LiVPtHg (F-43m)

LiVPtHg was modelled from LiNbPtZn (F-43m) by replacing Nb by V, then replacing Zn by Hg.

Our DFT code relaxed the cell in HSE06, with our DFT code's soft PAW datasets, plane waves to 420 eV, Gaussian smearing of 0.02 eV. That geometry also served for RPA@r2SCAN (VASP). A copy was also relaxed with r2SCAN (our DFT code) and the hybrid HSE12+SOC (our DFT code).

Computing times, on virtual CPUs of a shared AMD EPYC server
Method | k-points | One run
HSE06 (our DFT code) | 8×8×8 | 52 s on 2 CPUs
r2SCAN (our DFT code) | 8×8×8 | 20 s on 1 CPU
r2SCAN+rVV10 (our DFT code) | 8×8×8 | 14 s on 1 CPU
TM (VASP) | 8×8×8 | not given
HSE12+SOC (our DFT code) | 4×4×4 | 2.2 min on 1 CPU
RPA@r2SCAN (VASP) | n/a | not given
PBEsol+DMFT (w2dynamics) | 16×16×16 | not given
One run is the wall time to compute the 4-atom cell from scratch, at fixed geometry with those k-points, plus any analysis of its bands, orbitals and charges, which differs between methods. Semilocal runs correct the energies, forces and stresses of HSE12+SOC (our DFT code) for a coarse k-mesh, and a single run's time leaves them out. The RPA's time for a cell covers about twenty starts of its program, on the primitive cell and several k-meshes, which count as one run. DMFT's k-points and times are for primitive cells, which can have fewer atoms, and one run covers its bands and all the iterations of its loop.

The RPA's numerical error is about 5 meV per atom in a crystal with a clear gap and 15 in one without, or at times three times that, so it doesn't resolve smaller differences. HSE12 is a refit of the screened hybrid HSE06, with more exact exchange.

Property | HSE06 | r2SCAN | HSE12+SOC | RPA@r2SCAN
Band gap (eV) | 0.82 | 0.60 | 0.66 | n/a
Formation energy (eV/atom) | −0.181 | −0.160 | n/a | −0.199
Volume per atom (Å³) | 15.00 | 15.13 | 14.89 | n/a
Bulk modulus (GPa) | 147 | 147 | n/a | n/a
Harmonic-mean electron mass (m_e) | n/a | n/a | 2.541 | n/a
Harmonic-mean hole mass (m_e) | n/a | 0.30 | 0.35 | n/a

All-electron LDA in the program Elk disagrees on the harmonic-mean electron mass, giving 0.436 m_e. LDA in the program GPAW disagrees on the harmonic-mean electron mass, giving 0.453 m_e. Dynamical mean-field theory (PBEsol+DMFT in w2dynamics; U = 4.9 eV and J = 0.64 eV on V d) describes the paramagnet at 600 K. Such results depend on U and J. The paramagnet is a semimetal, or has a gap too narrow to survive at this temperature. It has unscreened d moments of up to 0.8 μB.

At 0 K, PBEsol in our DFT code finds no imaginary vibration at the zone centre, though the machine-learned potential PET-OMat-S+D3(BJ) finds a vibration that is very soft or unstable.

The crystal is cubic (F-43m). Its primitive cell in extended XYZ format, in Å:
4
Lattice="0 3.1075 3.1075 3.1075 0 3.1075 3.1075 3.1075 0" pbc="T T T"
Li 0 0 0
Hg 1.554 1.554 1.554
V 4.661 4.661 4.661
Pt 3.107 3.107 3.107